Crystal record: MgAlGaSnAs4 (I-4)

MgAlGaSnAs4 was derived from MgGa2SnAs4 (I-42m) by replacing 50% of the Ga by Al in an ordered pattern.

We optimised the atoms and lattice with plane-wave HSE06 in VASP, keeping the symmetry. We then ran r2SCAN+D3(BJ) (GPAW) on the result. For comparison we relaxed it with r2SCAN (VASP) and the machine-learned potential SevenNet-l3i5+D3(BJ).

Computing times, on virtual CPUs of a shared Intel Xeon server
Method | k-points | One run
HSE06 (VASP) | 2×2×2 | not given
r2SCAN (VASP) | 6×6×6 | not given
r2SCAN+D3(BJ) (GPAW) | 6×6×6 | 4.2 min on 4 CPUs
mTASK (VASP) | 6×6×6 | not given
B1WC (VASP) | 3×3×3 | not given
SevenNet-l3i5+D3(BJ) | n/a | under 1 s on 1 CPU
One run is the wall time to compute the 8-atom cell from scratch, at fixed geometry with those k-points, plus any analysis of its bands, orbitals and charges, which differs between methods. Semilocal runs correct the energies, forces and stresses of HSE06 (VASP) and B1WC (VASP) for a coarse k-mesh, and a single run's time leaves them out.

The HSE06 k-mesh is coarse, which can put its gap about 0.1 eV off.

Band gap (eV): HSE06 gives 1.59, r2SCAN gives 1.22, r2SCAN+D3(BJ) gives 1.26
Formation energy (eV/atom): HSE06 gives −0.465, r2SCAN gives −0.464, SevenNet-l3i5+D3(BJ) gives −0.320
Volume per atom (Å³): HSE06 gives 25.02, r2SCAN gives 25.08, SevenNet-l3i5+D3(BJ) gives 25.17
Bulk modulus (GPa): HSE06 gives 64, r2SCAN gives 63, SevenNet-l3i5+D3(BJ) gives 59
Harmonic-mean electron mass (m_e): r2SCAN gives 0.091
Harmonic-mean hole mass (m_e): r2SCAN gives 0.20

In HSE06 the gap is direct; the valence edge is mainly As p. WC in the program ABINIT disagrees on the band gap, giving 0.65 eV. mTASK in the program VASP disagrees on the band gap, giving 2.12 eV.

At 0 K, PBEsol in the program GPAW finds no imaginary vibration at the zone centre.

Tetragonal, I-4 (No. 82), with a = 5.842 Å, c = 11.727 Å
Mg 2a (0, 0, 0)
Al 2d (1/2, 0, 1/4)
Ga 2c (0, 1/2, 1/4)
As 8g (0.252, 0.251, 0.3668)
Sn 2b (0, 0, 1/2)

Mg has 4 As at 2.58 Å; Al has 4 As at 2.47 Å; Ga has 4 As at 2.48 Å.